Relaxed structures: Cd2ZnS2Se

One point defect at a time was put into Cd2ZnS2Se: S vacancy (next to 2 Cd and 2 Zn); Zn vacancy (next to 4 S). The perfect cell has 48 atoms. Its lattice was held, and the atoms relaxed.

Cd2ZnS2Se (R3), relaxed in LDA (CP2K):
{"group": "R3", "cell": {"a": 6.961, "c": 19.984}, "sites": [["Cd", "3a", 0, 0, 0.4981], ["Cd", "9b", 0.0141, 0.6778, 0.0043], ["S", "3a", 0, 0, 0.2854], ["S", "9b", 0.023, 0.6847, 0.7963], ["Se", "3a", 0, 0, 0.627], ["Se", "3a", 0, 0, 0.9472], ["Zn", "3a", 0, 0, 0.1689], ["Zn", "3a", 0, 0, 0.8257]]}

A neutral S vacancy (next to 2 Cd and 2 Zn) in Cd2ZnS2Se (R3), 48-atom cell, relaxed in r2SCAN (our DFT code):
47
Lattice="-7.0737 4.084 -6.7441 0 8.168 6.7441 7.0737 4.084 -6.7441" pbc="T T T"
Se 0.001 8.201 -12.409
Cd -3.526 6.135 -10.088
Zn 0.035 8.162 -9.95
S 0.985 6.094 -9.27
S -2.269 8.293 -9.27
S 1.243 10.125 -9.337
Cd 4.746 4.143 -6.833
Cd -2.351 4.155 -6.838
Cd -5.863 6.142 -6.768
Cd 1.174 10.267 -6.775
Cd -2.294 12.142 -6.774
Cd 1.084 14.286 -6.821
Cd 1.202 6.205 -6.733
Cd -2.409 8.22 -6.656
S -3.535 6.125 -5.787
S 3.568 6.125 -5.751
Se -3.78 10.25 -5.829
S 0.002 12.268 -5.755
Se 0.006 4.114 -5.672
Se 0 8.208 -5.652
Se 3.545 10.22 -5.709
Zn 4.137 6.179 -3.528
Zn -0.391 3.573 -3.38
Zn -3.569 6.183 -3.416
Cd -6.969 8.24 -3.439
Zn -0.013 12.212 -3.382
Zn -3.552 10.198 -3.345
Zn 3.493 10.248 -3.253
Cd 3.424 14.219 -3.313
Cd 0.239 7.806 -2.978
S -2.521 8.162 -2.668
S 1.028 1.955 -2.59
S -2.446 4.166 -2.583
S 4.691 8.206 -2.612
S -5.834 10.373 -2.603
S 1.231 10.365 -2.599
S -2.291 12.135 -2.635
S 4.803 12.145 -2.612
Cd 1.087 6.439 -0.741
Cd -2.294 8.128 -0.138
Cd 1.07 10.166 -0.079
Cd -2.359 4.066 -0.02
Se 0.119 4.296 0.674
Se -3.551 10.208 0.828
Se 3.531 10.207 0.803
S -0.026 8.167 0.968
Zn -0.018 8.116 3.29

A neutral S vacancy (next to 2 Cd and 2 Zn) in Cd2ZnS2Se (R3), 48-atom cell, relaxed in PBEsol (our DFT code):
47
Lattice="-7.0156 4.0504 -6.6894 0 8.1009 6.6894 7.0156 4.0504 -6.6894" pbc="T T T"
Se 0.002 8.133 -12.309
Cd -3.497 6.086 -10.007
Zn 0.034 8.096 -9.862
S 1.232 10.048 -9.261
S 0.987 6.042 -9.195
S -2.253 8.215 -9.192
Cd -2.332 4.12 -6.785
Cd 4.706 4.11 -6.778
Cd 1.073 14.167 -6.769
Cd -5.813 6.092 -6.715
Cd 1.19 6.159 -6.681
Cd 1.169 10.185 -6.725
Cd -2.272 12.033 -6.717
Cd -2.394 8.151 -6.61
Se -3.765 10.162 -5.787
S -3.504 6.073 -5.741
S 3.534 6.072 -5.71
Se 3.518 10.134 -5.66
S 0.004 12.165 -5.71
Se 0.008 4.079 -5.634
Se -0.005 8.147 -5.605
Zn 4.085 6.128 -3.492
Zn -3.538 6.129 -3.386
Cd -6.918 8.167 -3.411
Zn -0.012 12.117 -3.352
Zn -0.379 3.56 -3.342
Zn -3.524 10.116 -3.313
Cd 3.405 14.11 -3.283
Zn 3.467 10.16 -3.216
Cd 0.22 7.766 -2.956
S 1.029 1.935 -2.567
S -2.431 4.135 -2.552
S -2.485 8.095 -2.648
S 4.656 8.143 -2.583
S -5.789 10.282 -2.583
S 1.213 10.267 -2.579
S -2.274 12.04 -2.614
S 4.762 12.05 -2.59
Cd 1.077 6.388 -0.75
Cd -2.273 8.058 -0.139
Cd 1.059 10.078 -0.079
Cd -2.334 4.025 -0.013
Se 0.13 4.271 0.665
Se -3.521 10.12 0.82
Se 3.502 10.118 0.792
S -0.02 8.086 0.951
Zn -0.019 8.053 3.266

A neutral S vacancy (next to 2 Cd and 2 Zn) in Cd2ZnS2Se (R3), 48-atom cell, relaxed in LDA (CP2K):
47
Lattice="-6.9608 4.0188 -6.6612 0 8.0376 6.6612 6.9608 4.0188 -6.6612" pbc="T T T"
Se 0 8.067 -12.248
Cd -3.469 6.042 -9.969
Zn 0.028 8.035 -9.82
S 0.966 5.992 -9.167
S -2.233 8.161 -9.152
S 1.23 9.962 -9.228
Cd -2.307 4.088 -6.755
Cd 4.674 4.079 -6.753
Cd 1.17 6.107 -6.662
Cd 4.635 8.017 -6.669
Cd 1.168 10.105 -6.7
Cd -2.256 11.939 -6.688
Cd 1.064 14.063 -6.744
Cd -2.378 8.091 -6.582
Se -3.74 10.084 -5.752
S -3.48 6.025 -5.704
S 3.498 6.021 -5.674
S 0.007 12.07 -5.674
Se 0.008 4.05 -5.597
Se -0.004 8.087 -5.582
Se 3.492 10.06 -5.622
Zn 4.016 6.083 -3.465
Zn -3.506 6.081 -3.371
Cd -6.867 8.104 -3.404
Zn -0.363 3.56 -3.31
Zn -3.49 10.035 -3.295
Zn -0.012 12.017 -3.34
Cd 3.382 14.003 -3.273
Zn 3.439 10.079 -3.195
Cd 0.231 7.69 -2.956
S 1.011 1.916 -2.562
S -2.46 8.03 -2.642
S 4.606 8.083 -2.572
S -5.734 10.21 -2.579
S 1.203 10.184 -2.569
S -2.25 11.936 -2.606
S 4.734 11.946 -2.587
S -2.41 4.118 -2.539
Cd 1.089 6.317 -0.771
Cd -2.258 7.997 -0.136
Cd 1.046 10.008 -0.073
Cd 1.186 2.019 -0.029
Se 0.127 4.238 0.658
Se -3.495 10.043 0.818
Se 3.474 10.041 0.789
S -0.007 8.002 0.942
Zn -0.015 7.99 3.238

A neutral Zn vacancy (next to 4 S) in Cd2ZnS2Se (R3), 48-atom cell, relaxed in r2SCAN (our DFT code):
{"group": "R3", "cell": {"a": 14.147, "c": 20.232}, "sites": [["Cd", "3a", 0, 0, 0.502], ["Cd", "9b", 0.0039, 0.4991, 0.5049], ["Cd", "9b", 0.0052, 0.6671, 0.9955], ["Cd", "9b", 0.0056, 0.1694, 0.9937], ["Cd", "9b", 0.1598, 0.0045, 0.6613], ["Cd", "9b", 0.1611, 0.4916, 0.995], ["S", "3a", 0, 0, 0.7137], ["S", "9b", 0.0011, 0.5016, 0.7141], ["S", "9b", 0.0101, 0.6673, 0.2036], ["S", "9b", 0.012, 0.1683, 0.2034], ["S", "9b", 0.1608, 0.4887, 0.2029], ["S", "9b", 0.1714, 0.4939, 0.5389], ["Se", "3a", 0, 0, 0.0511], ["Se", "3a", 0, 0, 0.3723], ["Se", "9b", 0.0017, 0.5004, 0.3747], ["Se", "9b", 0.1656, 0.3339, 0.385], ["Zn", "3a", 0, 0, 0.1733], ["Zn", "9b", 0.0003, 0.4961, 0.1752], ["Zn", "9b", 0.0008, 0.5026, 0.8319]]}

A neutral Zn vacancy (next to 4 S) in Cd2ZnS2Se (R3), 48-atom cell, relaxed in PBEsol (our DFT code):
{"group": "R3", "cell": {"a": 14.031, "c": 20.068}, "sites": [["Cd", "3a", 0, 0, 0.5018], ["Cd", "9b", 0.0043, 0.4988, 0.5051], ["Cd", "9b", 0.0052, 0.6671, 0.9954], ["Cd", "9b", 0.0057, 0.1697, 0.9931], ["Cd", "9b", 0.1588, 0.0045, 0.6613], ["Cd", "9b", 0.1608, 0.4914, 0.9949], ["S", "3a", 0, 0, 0.7157], ["S", "9b", 0.0011, 0.5016, 0.714], ["S", "9b", 0.0094, 0.6671, 0.2036], ["S", "9b", 0.0114, 0.1684, 0.2034], ["S", "9b", 0.1611, 0.4892, 0.203], ["S", "9b", 0.1699, 0.0105, 0.8715], ["Se", "3a", 0, 0, 0.0508], ["Se", "3a", 0, 0, 0.372], ["Se", "9b", 0.0018, 0.5001, 0.3747], ["Se", "9b", 0.1658, 0.3344, 0.3851], ["Zn", "3a", 0, 0, 0.1733], ["Zn", "9b", 0.0008, 0.5026, 0.832], ["Zn", "9b", 0.1625, 0.3335, 0.5092]]}

A neutral Zn vacancy (next to 4 S) in Cd2ZnS2Se (R3), 48-atom cell, relaxed in LDA (CP2K):
{"group": "R3", "cell": {"a": 13.922, "c": 19.984}, "sites": [["Cd", "3a", 0, 0, 0.5015], ["Cd", "9b", 0.0049, 0.6667, 0.9955], ["Cd", "9b", 0.0054, 0.4992, 0.5047], ["Cd", "9b", 0.0055, 0.169, 0.9923], ["Cd", "9b", 0.1578, 0.0047, 0.6618], ["Cd", "9b", 0.1604, 0.4916, 0.9948], ["S", "3a", 0, 0, 0.7196], ["S", "9b", 0.0014, 0.5015, 0.7145], ["S", "9b", 0.0101, 0.667, 0.2034], ["S", "9b", 0.0118, 0.1685, 0.203], ["S", "9b", 0.16, 0.4884, 0.2033], ["S", "9b", 0.1666, 0.0114, 0.8703], ["Se", "3a", 0, 0, 0.051], ["Se", "3a", 0, 0, 0.3722], ["Se", "9b", 0.0017, 0.4996, 0.3746], ["Se", "9b", 0.1658, 0.3346, 0.3857], ["Zn", "3a", 0, 0, 0.1731], ["Zn", "9b", 0.0007, 0.5024, 0.8318], ["Zn", "9b", 0.1628, 0.3341, 0.5093]]}
